Relaxed structures: Cd5S4Se

A uniaxial stress strained Cd5S4Se along [001]. Positive strain is tensile. The atoms and the rest of the lattice relaxed, so that the only stress is the imposed one.

Cd5S4Se (Imm2), -2.4% uniaxial strain along [001], relaxed in PBEsol (VASP):
{"group": "Imm2", "cell": {"a": 4.203, "b": 21.023, "c": 5.738}, "sites": [["Cd", "2a", 0, 0, 0.0195], ["Cd", "4d", 0, 0.1998, 0.9947], ["Cd", "4d", 0, 0.3959, 0.9958], ["S", "4d", 0, 0.1021, 0.2508], ["S", "4d", 0, 0.2981, 0.2498], ["Se", "2b", 0, 0.5, 0.2483]]}

Cd5S4Se (Imm2), -1.2% uniaxial strain along [001], relaxed in PBEsol (VASP):
{"group": "Imm2", "cell": {"a": 4.182, "b": 20.917, "c": 5.808}, "sites": [["Cd", "2a", 0, 0, 0.0192], ["Cd", "4d", 0, 0.1998, 0.9949], ["Cd", "4d", 0, 0.3959, 0.9958], ["S", "4d", 0, 0.1021, 0.2508], ["S", "4d", 0, 0.2981, 0.2498], ["Se", "2b", 0, 0.5, 0.2484]]}

Cd5S4Se (Imm2), +1.2% uniaxial strain along [001], relaxed in PBEsol (VASP):
{"group": "Imm2", "cell": {"a": 4.139, "b": 20.707, "c": 5.949}, "sites": [["Cd", "2a", 0, 0, 0.019], ["Cd", "4d", 0, 0.1998, 0.9947], ["Cd", "4d", 0, 0.3959, 0.996], ["S", "4d", 0, 0.1022, 0.2508], ["S", "4d", 0, 0.2981, 0.2495], ["Se", "2b", 0, 0.5, 0.2488]]}

Cd5S4Se (Imm2), +2.4% uniaxial strain along [001], relaxed in PBEsol (VASP):
{"group": "Imm2", "cell": {"a": 4.118, "b": 20.602, "c": 6.02}, "sites": [["Cd", "2a", 0, 0, 0.0189], ["Cd", "4d", 0, 0.1998, 0.9947], ["Cd", "4d", 0, 0.3959, 0.9961], ["S", "4d", 0, 0.1022, 0.2508], ["S", "4d", 0, 0.2981, 0.2494], ["Se", "2b", 0, 0.5, 0.249]]}

Cd5S4Se (Imm2), +2.4% uniaxial strain along [001], other dimensions held, relaxed in PBEsol (VASP):
{"group": "Imm2", "cell": {"a": 4.16, "b": 20.812, "c": 6.02}, "sites": [["Cd", "2a", 0, 0, 0.0185], ["Cd", "4d", 0, 0.1998, 0.9951], ["Cd", "4d", 0, 0.3959, 0.996], ["S", "4d", 0, 0.1022, 0.2507], ["S", "4d", 0, 0.2982, 0.2495], ["Se", "2b", 0, 0.5, 0.249]]}
